Hf2PbSiO8 (I-4m2)

Hf2PbSiO8 was modelled from Hf2SnSiO8 (I-4m2; itself made from HfSiO4 by substitution) by replacing Sn by Pb.

How was it computed?
PBE: plane-wave DFT (VASP), gave the structure
HSE06@PBE: hybrid DFT (GPAW), at the PBE geometry
MACE-MPA-0: machine-learned potential, relaxed for itself

Computing times, on virtual CPUs of a shared server
Method | k-points | One run
PBE (VASP) | 5×5×5 | not given
mBJ (VASP) | 5×5×5 | not given
HSE06@PBE (GPAW) | 3×3×3 | 2.6 min on 4 CPUs
MACE-MPA-0 | n/a | under 1 s on 1 CPU
One run is the wall time to compute the 12-atom cell from scratch, at fixed geometry with those k-points, plus any analysis of its bands, orbitals and charges, which differs between methods.

A machine-learned potential finds that this structure, once disturbed, distorts and gains at least 26 meV per atom. Spin-orbit coupling is left out of the properties listed below, though the crystal holds Pb.

Where are the atoms?
The crystal is tetragonal (I-4m2). Its primitive cell in extended XYZ format, in Å:
12
Lattice="-3.3926 3.2702 3.3926 3.3926 3.2702 -3.3926 -3.3926 -3.2702 -3.3926" pbc="T T T"
O -2.17 1.13 -3.393
O -3.393 3.164 1.333
O -3.393 3.164 -1.333
O -1.223 4.4 0
O 0 2.14 -1.223
O -4.725 0.107 0
O -2.06 0.107 0
O -3.393 -1.13 -2.17
Si 0 3.27 0
Pb -3.393 1.635 0
Hf 0 0 0
Hf 0 1.635 -3.393

What does the calculation predict?
Method | Band gap (eV) | Formation energy (eV/atom) | Volume per atom (Å³) | Harmonic-mean electron mass (m_e)
PBE | 1.96 | −2.525 | 12.55 | 0.591
HSE06@PBE | 3.57 | n/a | n/a | n/a
MACE-MPA-0 | n/a | −2.694 | 12.59 | n/a

In PBE the gap is nearly direct; the valence edge is mainly O p; the conduction edge is mainly O p and Pb s. mBJ in the program VASP disagrees on the harmonic-mean electron mass, giving 0.866 m_e.

What is known of its stability?
At 0 K, PBE finds it unstable, with imaginary vibration at the zone centre (down to 87i cm⁻¹).